Relaxed structures: W2RuAl5

In W2RuAl5, one Al atom in 20 (next to 8 Al and 4 W) was replaced by Ga, Ge or Sn. All runs used one cell of 32 atoms, in which the atoms and the lattice relaxed.

W2RuAl5 (P4/mmm), relaxed in r2SCAN:
{"group": "P4/mmm", "cell": {"a": 3.797, "c": 8.199}, "sites": [["Al", "1c", 0.5, 0.5, 0], ["Al", "4i", 0, 0.5, 0.2561], ["Ru", "1b", 0, 0, 0.5], ["W", "1a", 0, 0, 0], ["W", "1d", 0.5, 0.5, 0.5]]}

Ga substituting for Al (next to 8 Al and 4 W) in W2RuAl5 (P4/mmm), 1 in 20, relaxed in r2SCAN:
{"group": "I4/mmm", "cell": {"a": 7.59, "c": 16.431}, "sites": [["Al", "2a", 0, 0, 0], ["Al", "4c", 0, 0.5, 0], ["Al", "16n", 0, 0.2499, 0.1278], ["Al", "16n", 0, 0.2504, 0.3714], ["Ga", "2b", 0, 0, 0.5], ["Ru", "8f", 0.25, 0.25, 0.25], ["W", "4d", 0, 0.5, 0.25], ["W", "4e", 0, 0, 0.2497], ["W", "8h", 0.2489, 0.2489, 0.5]]}

Ge substituting for Al (next to 8 Al and 4 W) in W2RuAl5 (P4/mmm), 1 in 20, relaxed in r2SCAN:
{"group": "I4/mmm", "cell": {"a": 7.59, "c": 16.457}, "sites": [["Al", "2a", 0, 0, 0], ["Al", "4c", 0, 0.5, 0], ["Al", "16n", 0, 0.2503, 0.1269], ["Al", "16n", 0, 0.2504, 0.3698], ["Ge", "2b", 0, 0, 0.5], ["Ru", "8f", 0.25, 0.25, 0.25], ["W", "4d", 0, 0.5, 0.25], ["W", "4e", 0, 0, 0.2484], ["W", "8h", 0.2426, 0.2426, 0.5]]}

Sn substituting for Al (next to 8 Al and 4 W) in W2RuAl5 (P4/mmm), 1 in 20, relaxed in r2SCAN:
{"group": "I4/mmm", "cell": {"a": 7.637, "c": 16.473}, "sites": [["Al", "2b", 0, 0, 0.5], ["Al", "4c", 0, 0.5, 0], ["Al", "16n", 0, 0.2483, 0.3712], ["Al", "16n", 0, 0.2545, 0.1302], ["Ru", "8f", 0.25, 0.25, 0.25], ["Sn", "2a", 0, 0, 0], ["W", "4d", 0, 0.5, 0.25], ["W", "4e", 0, 0, 0.2491], ["W", "8h", 0.2418, 0.2418, 0.5]]}
